Relaxed structures: Li2NbF6

Films of Li2NbF6 were cut with (10-10), (11-20) or (10-11) faces. Each has the bulk's composition, and bare surfaces. The in-plane lattice was held at the bulk's, and all atoms relaxed.

Li2NbF6 (P-31m), relaxed in r2SCAN:
{"group": "P-31m", "cell": {"a": 4.913, "c": 4.602}, "sites": [["F", "6k", 0, 0.3267, 0.2443], ["Li", "2c", "1/3", "2/3", 0], ["Nb", "1b", 0, 0, 0.5]]}

Li2NbF6 (P-31m), relaxed in PBEsol:
{"group": "P-31m", "cell": {"a": 4.943, "c": 4.592}, "sites": [["F", "6k", 0, 0.3247, 0.2455], ["Li", "2c", "1/3", "2/3", 0], ["Nb", "1b", 0, 0, 0.5]]}

The (10-10) surface of Li2NbF6 (P-31m), 12.8 Å film, relaxed in r2SCAN:
27
Lattice="4.9127 0 0 0 4.6017 0 0 0 24.4151" pbc="T T F"
F 1.53 1.221 6.582
F 3.383 3.38 6.582
Li 0 0 6.719
F 4.051 1.084 7.95
Nb 2.456 2.301 7.938
F 0.861 3.518 7.95
F 1.644 1.142 9.337
F 3.269 3.459 9.337
Li 0 0 9.412
Li 2.456 0 10.787
F 4.102 1.119 10.817
F 0.811 3.483 10.817
F 1.602 1.125 12.208
Nb 0 2.301 12.208
F 3.31 3.477 12.208
Li 2.456 0 13.628
F 4.102 1.119 13.598
F 0.811 3.483 13.598
Li 0 0 15.003
F 1.644 1.142 15.078
F 3.269 3.459 15.078
F 4.051 1.084 16.465
Nb 2.456 2.301 16.477
F 0.861 3.518 16.465
Li 0 0 17.696
F 1.53 1.221 17.833
F 3.383 3.38 17.833

The (10-10) surface of Li2NbF6 (P-31m), 12.8 Å film, relaxed in PBEsol:
27
Lattice="4.9429 0 0 0 4.5922 0 0 0 24.4151" pbc="T T F"
F 1.534 1.233 6.542
F 3.409 3.359 6.542
Li 0 0 6.695
F 4.054 1.084 7.921
Nb 2.471 2.296 7.904
F 0.889 3.508 7.921
F 1.66 1.145 9.309
F 3.283 3.447 9.309
Li 0 0 9.404
Li 2.471 0 10.778
F 4.135 1.124 10.817
F 0.808 3.468 10.817
F 1.605 1.125 12.208
Nb 0 2.296 12.208
F 3.338 3.467 12.208
Li 2.471 0 13.637
F 4.135 1.124 13.598
F 0.808 3.468 13.598
Li 0 0 15.011
F 1.66 1.145 15.106
F 3.283 3.447 15.106
F 4.054 1.084 16.494
Nb 2.471 2.296 16.511
F 0.889 3.508 16.494
Li 0 0 17.72
F 1.534 1.233 17.873
F 3.409 3.359 17.873

The (11-20) surface of Li2NbF6 (P-31m), 9.9 Å film, relaxed in r2SCAN:
36
Lattice="4.6017 0 0 0 8.5091 0 0 0 22.1473" pbc="T T F"
F 0.867 0 6.502
F 1.305 2.901 6.575
F 1.305 5.608 6.575
Li 0.275 1.406 7.245
Li 0.275 7.103 7.245
Nb 2.304 4.255 7.511
F 3.609 2.869 8.1
F 3.609 5.64 8.1
F 3.431 0 8.311
F 1.16 1.425 9.073
F 1.154 4.255 9.098
F 1.16 7.084 9.073
Nb 2.315 0 9.839
Li 0.007 2.791 9.844
Li 0.007 5.718 9.844
F 3.483 1.408 10.648
F 3.483 7.101 10.648
F 3.442 4.255 10.699
F 1.159 0 11.448
F 1.119 2.846 11.499
F 1.119 5.663 11.499
Li 4.595 1.463 12.304
Nb 2.287 4.255 12.308
Li 4.595 7.046 12.304
F 3.448 0 13.049
F 3.441 2.83 13.074
F 3.441 5.679 13.074
F 1.171 4.255 13.836
F 0.993 1.386 14.048
F 0.993 7.123 14.048
Nb 2.297 0 14.636
Li 4.327 2.849 14.902
Li 4.327 5.661 14.902
F 3.297 1.353 15.572
F 3.734 4.255 15.645
F 3.297 7.156 15.572

The (11-20) surface of Li2NbF6 (P-31m), 9.9 Å film, relaxed in PBEsol:
36
Lattice="4.5922 0 0 0 8.5613 0 0 0 22.1473" pbc="T T F"
F 0.774 0 6.404
F 1.336 2.921 6.553
F 1.336 5.641 6.553
Li 0.274 1.409 7.199
Li 0.274 7.152 7.199
Nb 2.315 4.281 7.491
F 3.619 2.897 8.061
F 3.619 5.664 8.061
F 3.406 0 8.3
F 1.163 1.414 9.07
F 1.165 4.281 9.064
F 1.163 7.147 9.07
Li 4.591 2.806 9.831
Li 4.591 5.756 9.831
Nb 2.304 0 9.85
F 3.467 1.403 10.651
F 3.451 4.281 10.675
F 3.467 7.158 10.651
F 1.141 0 11.472
F 1.125 2.878 11.496
F 1.125 5.684 11.496
Li 0.001 1.475 12.316
Nb 2.288 4.281 12.297
Li 0.001 7.086 12.316
F 3.427 0 13.083
F 3.429 2.866 13.077
F 3.429 5.695 13.077
F 1.186 4.281 13.848
F 0.973 1.383 14.086
F 0.973 7.178 14.086
Nb 2.277 0 14.656
Li 4.318 2.871 14.949
Li 4.318 5.69 14.949
F 3.257 1.36 15.594
F 3.257 7.201 15.594
F 3.818 4.281 15.744

The (10-11) surface of Li2NbF6 (P-31m), 12.5 Å film, relaxed in r2SCAN:
36
Lattice="6.7312 0.0101 0 -1.7996 4.5712 0 0 0 25.0289" pbc="T T F"
F 1.526 1.293 6.007
F -0.5 3.278 7.079
F 3.649 0.544 7.547
Li 5.134 1.881 7.571
Nb 1.617 0.558 7.705
F 6.324 0.534 7.934
Li 3.102 3.885 8.507
F 1.835 2.401 8.561
F 4.459 2.612 9.17
F -0.015 4.429 9.557
F 4.448 0.02 10.193
Li 1.279 3.115 10.369
F -0.11 1.739 10.704
Nb 4.647 1.833 11.016
F 2.668 1.918 11.189
Li 1.288 0.506 11.432
F 4.894 3.659 11.766
F 0.855 3.844 12.195
F 4.894 1.059 12.833
F 0.856 1.244 13.263
Li 4.461 4.397 13.597
F 3.081 2.985 13.84
Nb 1.102 3.071 14.013
F -0.872 3.155 14.325
Li 4.47 1.788 14.66
F 3.101 0.312 14.836
F 5.764 0.475 15.472
F 1.29 2.291 15.859
Li 2.647 1.018 16.522
F 3.914 2.502 16.468
F -0.574 4.369 17.095
Nb 4.132 4.345 17.324
Li 0.616 3.023 17.458
F 2.1 4.36 17.482
F -0.482 1.615 17.95
F 4.223 3.611 19.022

The (10-11) surface of Li2NbF6 (P-31m), 12.5 Å film, relaxed in PBEsol:
36
Lattice="6.7468 0 0 -1.8106 4.5993 0 0 0 25.0289" pbc="T T F"
F 1.555 1.289 5.985
F -0.473 3.319 7.067
F 3.672 0.539 7.53
Li 5.188 1.893 7.575
Nb 1.652 0.558 7.69
F 6.377 0.531 7.901
F 1.858 2.389 8.53
Li 3.13 3.904 8.507
F 4.482 2.619 9.166
F 0.001 4.453 9.542
F 4.471 0.026 10.183
Li 1.285 3.132 10.376
F -0.111 1.747 10.698
Nb 4.664 1.837 11.012
F 2.685 1.931 11.177
Li 1.295 0.508 11.431
F 4.901 3.662 11.761
F 0.853 3.863 12.207
F 4.902 1.059 12.822
F 0.854 1.26 13.268
Li 4.46 4.414 13.598
F 3.07 2.991 13.852
Nb 1.091 3.085 14.017
F -0.881 3.175 14.331
Li 4.47 1.789 14.653
F 3.095 0.296 14.846
F 5.754 0.469 15.487
F 1.274 2.303 15.863
Li 2.625 1.017 16.522
F 3.898 2.532 16.499
F -0.622 4.391 17.128
Nb 4.103 4.364 17.339
Li 0.568 3.029 17.453
F 2.083 4.383 17.499
F -0.518 1.603 17.962
F 4.2 3.633 19.044
